Crystal record: Sr2Ca4TeSeS4 (C2)

This crystal was built from SrCa2Te3 (Immm) by replacing 83.3% of the Te by Se in an ordered pattern, then replacing 80% of the Se by S in an ordered pattern.

Method
The geometry is from r2SCAN (our DFT code, 500 eV cutoff) under symmetry constraints. Single-point runs followed with the hybrid HSE06 (VASP). Values from PBEsol (our DFT code) follow a separate relaxation.

Computing times, on virtual CPUs of a shared AMD EPYC server
Method | k-points | One run
r2SCAN (our DFT code) | 4×4×4 | 2.3 min on 1 CPU
PBEsol (our DFT code) | 4×4×4 | 97 s on 1 CPU
mTASK (VASP) | 4×4×4 | not given
HSE06 (VASP) | 2×2×2 | not given
DD-RSH-CAM+SOC (our DFT code) | 2×2×2 | 4.7 min on 2 CPUs
One run is the wall time to compute the 12-atom cell from scratch, at fixed geometry with those k-points, plus any analysis of its bands, orbitals and charges, which differs between methods. One run of DD-RSH-CAM+SOC (our DFT code) leaves out the run for its permittivity.

Spin-orbit coupling is left out of the properties listed below, though the crystal holds Te. The formation energy's elemental references include the S8 molecule.

Structure
The crystal is monoclinic (C2). Its primitive cell in fractional coordinates:
a, b, c = 7.32, 7.32, 7.319 Å; α, β, γ = 99.73°, 80.27°, 60.04°
Ca 0.1749 0.1583 0.5059
Ca 0.6583 0.6749 0.9941
Ca 0.3536 0.3359 0.9952
Ca 0.8359 0.8536 0.5048
Sr 0.9953 0.9819 0.9964
Sr 0.4819 0.4953 0.5036
S 0.751 0.251 0.75
S 0.2509 0.7509 0.25
S 0.0738 0.5738 0.75
S 0.5758 0.0758 0.25
Se 0.4241 0.9241 0.75
Te 0.9245 0.4245 0.25

Properties
Property | r2SCAN | HSE06 | PBEsol
Band gap (eV) | 2.37 | 2.87 | 1.75
Formation energy (eV/atom) | −2.322 | n/a | −2.058
Volume per atom (Å³) | 26.65 | n/a | 25.70
Mean static permittivity | 12.3 | n/a | 13.2

In r2SCAN the gap is indirect; the valence edge is mainly Te p, Se p and S p; the conduction edge is mainly Ca d and Sr d. mTASK in the program VASP disagrees on the band gap, giving 3.74 eV.

Stability
At 0 K, r2SCAN finds no imaginary vibration at the zone centre. Its r2SCAN energy of mixing from Sr2Ca4TeSe5 and Sr2Ca4TeS5 in the C2 structure is +4 meV/atom.